Relaxed structures: BaSrHf2O6

In BaSrHf2O6, a fraction x of the Hf atoms was replaced by Zr. Every composition used one cell of 10 atoms with 2 of these sites, and the atoms and the lattice relaxed.

BaSrHf2O6 (Fm-3m), unstable to distortion according to a learned potential, relaxed in RPBE (VASP):
{"group": "Fm-3m", "cell": {"a": 8.4}, "sites": [["Ba", "4b", 0, 0, 0.5], ["Hf", "8c", 0.25, 0.25, 0.25], ["O", "24d", 0, 0.25, 0.25], ["Sr", "4a", 0, 0, 0]]}

BaSrHfZrO6 (F-43m), unstable to distortion according to a learned potential, relaxed in RPBE (VASP):
{"group": "F-43m", "cell": {"a": 8.435}, "sites": [["Ba", "4b", 0, 0, 0.5], ["Hf", "4c", 0.25, 0.25, 0.25], ["O", "24g", 0.0011, 0.25, 0.25], ["Sr", "4a", 0, 0, 0], ["Zr", "4d", 0.25, 0.25, 0.75]]}

BaSrZr2O6 (Fm-3m), unstable to distortion according to a learned potential, relaxed in RPBE (VASP):
{"group": "Fm-3m", "cell": {"a": 8.47}, "sites": [["Ba", "4a", 0, 0, 0], ["O", "24d", 0, 0.25, 0.25], ["Sr", "4b", 0, 0, 0.5], ["Zr", "8c", 0.25, 0.25, 0.25]]}
